Relaxed structures: Mg2B

Films of Mg2B were cut with (010) or (100) faces. Each has the bulk's composition, and bare surfaces. The in-plane lattice was held at the bulk's, and all atoms relaxed.

The (010) surface of Mg2B (C2/m), 9.4 Å film, relaxed in r2SCAN (our DFT code):
36
Lattice="11.1721 -0.039 0 -0.8796 5.386 0 0 0 20.8587" pbc="T T F"
Mg 9.275 2.424 6.3
Mg 1.018 2.923 6.3
Mg 3.985 1.637 6.479
Mg 6.307 3.71 6.479
B -0.123 0.8 6.686
B 10.415 4.547 6.686
Mg 6.709 1.068 7.933
Mg 3.583 4.279 7.933
Mg 1.686 0.276 8.072
B 10.865 1.778 8.092
B -0.572 3.569 8.092
Mg 8.607 5.071 8.072
Mg 4.066 1.553 9.619
Mg 9.075 2.388 9.632
Mg 1.217 2.959 9.632
Mg 6.226 3.794 9.619
B -0.136 0.88 9.663
B 10.429 4.467 9.663
Mg 1.657 0.266 11.227
Mg 6.666 1.101 11.239
B 10.868 1.774 11.196
B -0.576 3.573 11.196
Mg 3.627 4.246 11.239
Mg 8.636 5.081 11.227
B -0.132 0.876 12.767
Mg 9.047 2.378 12.786
Mg 1.246 2.969 12.786
B 10.425 4.471 12.767
Mg 4.023 1.586 12.926
Mg 6.27 3.761 12.926
B 10.855 1.854 14.173
B -0.562 3.493 14.173
Mg 6.747 1.017 14.379
Mg 3.546 4.33 14.379
Mg 1.457 0.23 14.558
Mg 8.835 5.117 14.558

The (010) surface of Mg2B (C2/m), 9.4 Å film, relaxed in PBEsol (our DFT code):
36
Lattice="11.1406 -0.0381 0 -0.8767 5.3784 0 0 0 20.8587" pbc="T T F"
Mg 9.249 2.417 6.303
Mg 1.015 2.923 6.303
Mg 3.964 1.623 6.465
Mg 6.3 3.717 6.465
B -0.124 0.801 6.694
B 10.388 4.539 6.694
Mg 6.694 1.068 7.923
Mg 3.57 4.272 7.923
Mg 1.681 0.274 8.083
B 10.837 1.779 8.1
B -0.573 3.562 8.1
Mg 8.583 5.067 8.083
Mg 4.055 1.551 9.618
Mg 9.048 2.385 9.634
Mg 1.215 2.956 9.634
Mg 6.209 3.789 9.618
B -0.138 0.879 9.664
B 10.402 4.462 9.664
Mg 1.654 0.267 11.224
Mg 6.648 1.1 11.24
B 10.84 1.772 11.195
B -0.576 3.568 11.195
Mg 3.616 4.24 11.24
Mg 8.61 5.074 11.224
B -0.135 0.873 12.758
Mg 9.021 2.377 12.776
Mg 1.243 2.963 12.776
B 10.399 4.468 12.758
Mg 4.009 1.583 12.936
Mg 6.255 3.757 12.936
B 10.826 1.85 14.165
B -0.562 3.49 14.165
Mg 6.739 1.028 14.394
Mg 3.525 4.312 14.394
Mg 1.453 0.234 14.555
Mg 8.81 5.106 14.555

The (010) surface of Mg2B (C2/m), 9.4 Å film, relaxed in rMS-RPBEl (VASP):
36
Lattice="11.3529 -0.0318 0 -0.8902 5.428 0 0 0 20.8587" pbc="T T F"
Mg 9.434 2.45 6.24
Mg 1.028 2.946 6.24
Mg 4.026 1.665 6.397
Mg 6.437 3.731 6.397
B -0.131 0.806 6.664
B 10.593 4.59 6.664
Mg 6.825 1.069 7.861
Mg 3.637 4.327 7.861
Mg 1.724 0.288 8.051
B 11.045 1.802 8.085
B -0.583 3.594 8.085
Mg 8.738 5.108 8.051
Mg 4.137 1.568 9.607
Mg 9.213 2.408 9.626
Mg 1.25 2.988 9.626
Mg 6.325 3.828 9.607
B -0.141 0.887 9.655
B 10.604 4.51 9.655
Mg 1.695 0.274 11.233
B 11.049 1.796 11.203
B -0.586 3.601 11.203
Mg 8.768 5.122 11.233
Mg 6.77 1.115 11.252
Mg 3.692 4.282 11.252
B -0.137 0.88 12.773
Mg 9.183 2.394 12.807
Mg 1.279 3.002 12.807
B 10.6 4.516 12.773
Mg 4.083 1.613 12.998
Mg 6.38 3.783 12.998
B 11.039 1.876 14.195
B -0.576 3.52 14.195
Mg 6.882 1.017 14.462
Mg 3.58 4.379 14.462
Mg 1.473 0.232 14.619
Mg 8.989 5.164 14.619

The (100) surface of Mg2B (C2/m), 10.8 Å film, relaxed in r2SCAN (our DFT code):
24
Lattice="11.1721 0 0 0 3.1497 0 0 0 23.2442" pbc="T T F"
Mg 9.911 0 6.189
B 11.122 1.575 7.385
Mg 4.613 0 7.481
Mg 7.259 1.575 7.612
B 0.175 0 8.054
Mg 2.021 1.575 8.549
Mg 9.867 1.575 9.32
B 0.552 0 9.876
Mg 4.882 1.575 10.133
Mg 7.479 0 10.418
B 0.729 1.575 10.702
Mg 2.492 0 11.313
Mg 10.402 0 11.931
B 0.993 1.575 12.542
Mg 5.414 0 12.826
Mg 8.012 1.575 13.112
B 1.169 0 13.369
Mg 3.026 1.575 13.924
Mg 10.873 1.575 14.695
B 1.546 0 15.19
Mg 5.634 1.575 15.632
Mg 8.281 0 15.764
B 1.771 1.575 15.859
Mg 2.982 0 17.055

The (100) surface of Mg2B (C2/m), 10.8 Å film, relaxed in PBEsol (our DFT code):
24
Lattice="11.1406 0 0 0 3.1445 0 0 0 23.2442" pbc="T T F"
Mg 9.867 0 6.189
Mg 4.575 0 7.444
B 11.067 1.572 7.405
Mg 7.236 1.572 7.603
B 0.148 0 8.069
Mg 1.999 1.572 8.552
Mg 9.822 1.572 9.341
B 0.538 0 9.882
Mg 4.857 1.572 10.109
Mg 7.451 0 10.428
B 0.717 1.572 10.708
Mg 2.486 0 11.304
Mg 10.371 0 11.94
B 1 1.572 12.536
Mg 5.406 0 12.817
Mg 8 1.572 13.135
B 1.178 0 13.363
Mg 3.035 1.572 13.903
Mg 10.859 1.572 14.693
B 1.569 0 15.175
Mg 5.621 1.572 15.641
Mg 8.282 0 15.8
B 1.79 1.572 15.839
Mg 2.99 0 17.055

The (100) surface of Mg2B (C2/m), 10.8 Å film, relaxed in rMS-RPBEl (VASP):
24
Lattice="11.353 0 0 0 3.176 0 0 0 23.2442" pbc="T T F"
Mg 10.088 0 6.133
Mg 4.674 0 7.396
B 11.301 1.588 7.361
Mg 7.38 1.588 7.506
B 0.168 0 8.041
Mg 2.055 1.588 8.513
Mg 10.009 1.588 9.309
B 0.558 0 9.863
Mg 4.948 1.588 10.11
Mg 7.584 0 10.383
B 0.732 1.588 10.699
Mg 2.531 0 11.298
Mg 10.571 0 11.946
B 1.018 1.588 12.545
Mg 5.518 0 12.861
Mg 8.154 1.588 13.134
B 1.191 0 13.381
Mg 3.093 1.588 13.936
Mg 11.048 1.588 14.731
B 1.581 0 15.204
Mg 5.722 1.588 15.738
Mg 8.428 0 15.848
B 1.801 1.588 15.883
Mg 3.015 0 17.111
